Relaxed structures: Sr2GeO4

One point defect at a time was put into Sr2GeO4: O vacancy (next to 2 Ge); Sr interstitial. The perfect cell has 35 atoms. Its lattice was held, and the atoms relaxed.

Sr2GeO4 (I4/mmm), relaxed in r2SCAN+D3(BJ)-ATM:
{"group": "I4/mmm", "cell": {"a": 3.824, "c": 12.323}, "sites": [["Ge", "2a", 0, 0, 0], ["O", "4c", 0, 0.5, 0], ["O", "4e", 0, 0, 0.1539], ["Sr", "4e", 0, 0, 0.3554]]}

A neutral O vacancy (next to 2 Ge) in Sr2GeO4 (I4/mmm), 35-atom cell, relaxed in HSE06:
34
Lattice="7.6646 -3.8323 0 -3.8323 -7.6646 0 -1.9161 5.7484 -6.1593" pbc="T T T"
Sr 0.046 -3.869 -4.408
Sr 3.762 -3.888 -4.412
Sr -3.791 -3.825 -4.367
Sr 0.015 -0.023 -4.401
Sr 3.799 0.015 -4.364
O -1.9 -1.91 -4.277
O 1.931 -1.901 -4.276
O 1.889 1.915 -4.264
O -1.912 2.068 -4.328
O 1.912 -5.731 -4.193
O -0.004 0.018 -1.981
O 0.016 -7.658 -1.898
O 3.847 -7.65 -1.899
O 3.805 -3.833 -1.911
Sr -1.986 -5.804 -1.763
Sr 1.931 -5.771 -1.773
O 0.004 -3.68 -1.846
Sr 5.794 -1.953 -1.767
Sr -1.949 -1.901 -1.811
Sr 1.957 -1.909 -1.808
O 3.851 -9.56 -0.008
O -1.857 -7.669 -0.008
Ge 0.014 -7.694 -0.008
O 1.912 -7.674 -0.008
Ge 3.832 -7.684 -0.008
O 5.778 -7.578 -0.008
O 0.001 -5.728 -0.008
O 3.789 -5.746 -0.008
Ge -0.006 -3.902 -0.008
O 1.889 -3.753 -0.008
Ge 3.825 -3.831 -0.008
O 5.696 -3.843 -0.008
O 3.853 -1.924 -0.008
Ge -0.001 -0.284 -0.008

A neutral O vacancy (next to 2 Ge) in Sr2GeO4 (I4/mmm), 35-atom cell, relaxed in PBEsol:
34
Lattice="7.6663 -3.8332 0 -3.8332 -7.6663 0 -1.9166 5.7497 -6.1314" pbc="T T T"
Sr 0.039 -3.869 -4.381
Sr 3.779 -3.879 -4.389
Sr 0.007 -0.013 -4.385
Sr -3.795 -3.824 -4.344
Sr 3.802 0.014 -4.344
O -1.915 2.057 -4.267
O 1.915 -5.75 -4.159
O -1.903 -1.904 -4.239
O 1.93 -1.918 -4.241
O 1.894 1.915 -4.223
O -0.001 0 -1.988
O 0.013 -7.654 -1.908
O 3.846 -7.668 -1.906
O 3.811 -3.835 -1.924
O 0.002 -3.692 -1.88
Sr -1.971 -5.796 -1.758
Sr 1.923 -5.763 -1.762
Sr 5.789 -1.952 -1.766
Sr -1.948 -1.903 -1.803
Sr 1.954 -1.907 -1.803
O 0.029 -9.589 -0.008
O 3.849 -9.602 -0.008
O -1.864 -7.679 -0.008
Ge 0.014 -7.685 -0.008
O 1.916 -7.68 -0.008
Ge 3.831 -7.693 -0.008
O 5.765 -7.588 -0.008
O 3.788 -5.751 -0.008
O -0.002 -5.714 -0.008
Ge -0.006 -3.855 -0.008
O 5.705 -3.857 -0.008
Ge 3.827 -3.832 -0.008
O 1.898 -3.748 -0.008
Ge 0.001 -0.243 -0.008

A neutral O vacancy (next to 2 Ge) in Sr2GeO4 (I4/mmm), 35-atom cell, relaxed in r2SCAN:
34
Lattice="7.6702 -3.8351 0 -3.8351 -7.6702 0 -1.9175 5.7526 -6.1743" pbc="T T T"
Sr 0.04 -3.869 -4.412
Sr 3.779 -3.88 -4.418
Sr -3.799 -3.824 -4.375
Sr 0.009 -0.015 -4.412
Sr 3.804 0.016 -4.374
O -1.901 -1.91 -4.284
O 1.931 -1.911 -4.285
O 1.893 1.918 -4.271
O -1.917 2.049 -4.321
O 1.916 -5.744 -4.2
O -0.002 0.008 -1.99
O 0.016 -7.663 -1.906
O 3.848 -7.664 -1.905
O 3.81 -3.835 -1.919
O 0.001 -3.704 -1.869
Sr -1.974 -5.798 -1.772
Sr 1.927 -5.768 -1.777
Sr 5.793 -1.951 -1.778
Sr -1.948 -1.902 -1.816
Sr 1.954 -1.907 -1.815
O 3.852 -9.587 -0.008
O -1.859 -7.675 -0.008
Ge 0.014 -7.695 -0.008
O 1.915 -7.681 -0.008
Ge 3.832 -7.693 -0.008
O 5.775 -7.593 -0.008
O 3.794 -5.751 -0.008
O 0.001 -5.726 -0.008
Ge -0.006 -3.885 -0.008
O 1.894 -3.757 -0.008
Ge 3.829 -3.833 -0.008
O 5.703 -3.849 -0.008
O 3.856 -1.924 -0.008
Ge 0.001 -0.255 -0.008

A neutral O vacancy (next to 2 Ge) in Sr2GeO4 (I4/mmm), 35-atom cell, relaxed in r2SCAN+D3(BJ)-ATM:
34
Lattice="7.6474 -3.8237 0 -3.8237 -7.6474 0 -1.9118 5.7355 -6.1615" pbc="T T T"
Sr 0.039 -3.856 -4.4
Sr 3.772 -3.865 -4.407
Sr -3.79 -3.812 -4.364
Sr 0.007 -0.012 -4.401
Sr 3.794 0.015 -4.363
O -1.897 -1.903 -4.272
O 1.924 -1.908 -4.274
O 1.889 1.912 -4.259
O -1.911 2.036 -4.304
O 1.911 -5.734 -4.193
O -0.001 0.001 -1.984
O 0.015 -7.638 -1.905
O 3.836 -7.643 -1.903
O 3.801 -3.823 -1.918
O 0 -3.699 -1.873
Sr -1.964 -5.777 -1.77
Sr 1.919 -5.748 -1.776
Sr -1.941 -1.897 -1.814
Sr 1.946 -1.9 -1.813
Sr 5.774 -1.945 -1.777
O 3.84 -9.565 -0.008
O -1.858 -7.654 -0.008
Ge 0.014 -7.669 -0.008
O 1.909 -7.657 -0.008
Ge 3.82 -7.671 -0.008
O 5.755 -7.572 -0.008
O 0 -5.706 -0.008
O 3.783 -5.734 -0.008
Ge -0.006 -3.86 -0.008
Ge 3.818 -3.821 -0.008
O 5.69 -3.84 -0.008
O 1.89 -3.746 -0.008
O 3.846 -1.918 -0.008
Ge 0.001 -0.251 -0.008

A neutral Sr interstitial in Sr2GeO4 (I4/mmm), 35-atom cell, relaxed in HSE06:
36
Lattice="7.6646 -3.8323 0 -3.8323 -7.6646 0 -1.9161 5.7484 -6.1593" pbc="T T T"
O 1.924 -4.078 -6.069
Ge -1.861 1.821 -6.089
O 1.961 3.714 -6.051
Ge 1.959 -5.85 -6.004
Ge -1.993 -1.984 -6.008
O -2.092 -0.059 -6.015
O -1.748 3.794 -6.024
O -3.804 -2.022 -5.663
Sr 3.566 -3.232 -4.478
Sr 0.105 3.322 -4.472
Sr 0.093 -3.814 -4.382
O 1.912 1.637 -4.365
Sr 0.065 -0.173 -4.309
Sr 3.754 -0.017 -4.311
O -1.849 1.841 -4.194
O 1.706 -5.859 -4.091
O -1.72 -2.051 -4.109
O 1.819 -1.761 -3.842
Sr 3.845 -5.676 -3.124
O 3.79 -7.858 -2.17
O 3.889 -3.573 -2.023
O 0.041 -3.94 -1.885
O -0.252 -7.679 -1.764
O 0.15 -0.092 -1.788
Sr 1.422 -5.881 -1.672
Sr -2.013 -5.832 -1.711
Sr -1.398 -1.973 -1.676
Sr 5.797 -2.001 -1.724
Sr 1.984 -1.924 -1.616
O 3.815 -5.664 -0.621
Ge 3.762 -7.555 -0.242
O 1.737 -7.684 -0.054
Ge 3.908 -3.913 -0.121
O 1.912 -4.046 -0.049
O 5.767 -3.992 -0.031
O -1.714 -3.669 -0.031

A neutral Sr interstitial in Sr2GeO4 (I4/mmm), 35-atom cell, relaxed in PBEsol:
36
Lattice="7.6663 -3.8332 0 -3.8332 -7.6663 0 -1.9166 5.7497 -6.1314" pbc="T T T"
Ge -1.882 1.836 -6.076
Ge 1.965 -5.823 -5.978
O 1.941 -4.017 -6.044
Ge -1.998 -1.99 -5.979
O -2.1 -0.054 -6.002
O 1.945 3.724 -6.033
O -1.764 3.795 -6.004
O -3.815 -2.012 -5.609
Sr 0.089 3.319 -4.466
Sr 0.069 -3.834 -4.36
Sr 3.653 -3.303 -4.434
Sr 0.064 -0.162 -4.304
Sr 3.758 -0.012 -4.301
O 1.915 1.659 -4.3
O -1.868 1.846 -4.161
O -1.72 -2.031 -4.054
O 1.7 -5.838 -4.048
O 1.878 -1.757 -3.917
Sr 3.835 -5.735 -3.071
O 3.808 -7.909 -2.176
O 3.888 -3.594 -2.033
O 0.029 -3.92 -1.903
O -0.25 -7.688 -1.794
O 0.164 -0.083 -1.812
Sr -2.009 -5.821 -1.737
Sr 5.793 -1.983 -1.719
Sr -1.421 -1.946 -1.654
Sr 1.981 -1.928 -1.653
Sr 1.424 -5.886 -1.649
O 3.835 -5.686 -0.553
Ge 3.78 -7.609 -0.184
O 1.909 -4.056 -0.056
Ge 3.901 -3.912 -0.111
O 1.751 -7.7 -0.033
O 5.779 -3.945 -0.025
O -1.776 -3.69 -0.032

A neutral Sr interstitial in Sr2GeO4 (I4/mmm), 35-atom cell, relaxed in r2SCAN:
36
Lattice="7.6702 -3.8351 0 -3.8351 -7.6702 0 -1.9175 5.7526 -6.1743" pbc="T T T"
O 1.925 -4.068 -6.092
Ge -1.866 1.825 -6.108
O 1.959 3.72 -6.068
Ge 1.959 -5.847 -6.024
Ge -1.992 -1.987 -6.027
O -2.087 -0.06 -6.034
O -1.76 3.797 -6.039
O -3.809 -2.016 -5.682
Sr 3.585 -3.259 -4.486
Sr 0.098 3.334 -4.481
Sr 0.088 -3.825 -4.391
O 1.918 1.653 -4.355
Sr 0.064 -0.167 -4.324
Sr 3.757 -0.026 -4.325
O -1.861 1.844 -4.202
O 1.71 -5.857 -4.101
O -1.722 -2.049 -4.117
O 1.833 -1.763 -3.866
Sr 3.847 -5.689 -3.123
O 3.792 -7.868 -2.167
O 3.886 -3.587 -2.027
O 0.046 -3.935 -1.897
O -0.241 -7.692 -1.781
O 0.149 -0.089 -1.804
Sr 1.435 -5.885 -1.676
Sr -2.009 -5.833 -1.727
Sr -1.412 -1.968 -1.681
Sr 5.795 -1.997 -1.73
Sr 1.98 -1.93 -1.627
O 3.823 -5.675 -0.589
Ge 3.766 -7.572 -0.231
Ge 3.909 -3.914 -0.111
O 1.749 -7.695 -0.048
O 1.915 -4.048 -0.043
O 5.771 -3.982 -0.027
O -1.729 -3.687 -0.041

A neutral Sr interstitial in Sr2GeO4 (I4/mmm), 35-atom cell, relaxed in r2SCAN+D3(BJ)-ATM:
36
Lattice="7.6474 -3.8237 0 -3.8237 -7.6474 0 -1.9118 5.7355 -6.1615" pbc="T T T"
O 1.918 -4.05 -6.082
Ge -1.859 1.82 -6.097
O 1.952 3.711 -6.055
Ge 1.952 -5.828 -6.013
Ge -1.985 -1.983 -6.015
O -2.078 -0.061 -6.022
O -1.755 3.785 -6.026
O -3.799 -2.007 -5.672
Sr 3.575 -3.252 -4.476
Sr 0.097 3.328 -4.468
Sr 0.087 -3.815 -4.378
Sr 0.061 -0.164 -4.312
Sr 3.746 -0.029 -4.316
O 1.914 1.651 -4.34
O -1.856 1.839 -4.192
O 1.704 -5.84 -4.092
O -1.717 -2.044 -4.107
O 1.819 -1.764 -3.856
Sr 3.835 -5.671 -3.115
O 3.778 -7.846 -2.16
O 3.874 -3.574 -2.025
O 0.049 -3.923 -1.896
O -0.238 -7.672 -1.782
O 0.148 -0.086 -1.804
Sr 1.434 -5.871 -1.675
Sr -2.001 -5.812 -1.727
Sr -1.41 -1.962 -1.68
Sr 5.777 -1.989 -1.729
Sr 1.972 -1.925 -1.624
O 3.814 -5.658 -0.588
Ge 3.754 -7.553 -0.223
Ge 3.896 -3.901 -0.109
O 1.747 -7.674 -0.047
O 1.913 -4.036 -0.042
O 5.755 -3.969 -0.027
O -1.724 -3.679 -0.044
